MnFe2Pd4Ni5 (P4mm)

The starting structure is that of Ni3Fe (Pm-3m), with 4/9 of the Ni replaced by Pd and 1/3 of the Fe replaced by Mn in one ordered arrangement.

We optimised the atoms and lattice with plane-wave PBEsol in VASP, keeping the symmetry. For comparison we relaxed it with the machine-learned potential PET-OMat-S.

Computing times, on virtual CPUs of a shared server
Method | k-points | One run
PBEsol (VASP) | 9×9×3 | 3.5 min on 8 CPUs
PET-OMat-S | n/a | under 1 s on 1 CPU
One run is the wall time to compute the 12-atom cell from scratch, at fixed geometry with those k-points, plus any analysis of its bands, orbitals and charges, which differs between methods.

The density of states is a broadened average over interpolated bands, and can be 20% or more from the value at the Fermi level itself. The formation energy's elemental references include antiferromagnetic fcc Mn. The spins were started parallel, and another order may lie lower. The k-mesh alone can make changes of about 3% in the density of states, so its trend here is hardly resolved.

data_MnFe2Pd4Ni5
_symmetry_space_group_name_H-M 'P4mm'
_symmetry_Int_Tables_number 99
_cell_length_a 3.711
_cell_length_b 3.711
_cell_length_c 10.691
_cell_angle_alpha 90
_cell_angle_beta 90
_cell_angle_gamma 90
loop_
_atom_site_label
_atom_site_fract_x
_atom_site_fract_y
_atom_site_fract_z
Mn1 0 0 0.6818
Fe1 0 0 0.9837
Fe2 0 0 0.3327
Ni1 0.5 0.5 0.9871
Ni2 0.5 0.5 0.3317
Ni3 0 0.5 0.8374
Ni4 0.5 0.5 0.681
Pd1 0 0.5 0.1592
Pd2 0 0.5 0.5044

Property | PBEsol | PET-OMat-S
Formation energy (eV/atom) | −0.063 | −0.086
Spin moment per atom (μB) | 1.17 | n/a
Volume per atom (Å³) | 12.27 | 12.79
Bulk modulus (GPa) | n/a | 123
Density of states within 0.4 eV of E_F (states/eV per atom) | 0.85 | n/a

It has no band gap in PBEsol, and the states at the Fermi level are mainly Ni d and Pd d.

At 0 K, PET-OMat-S finds no imaginary vibration in a supercell of 48 atoms.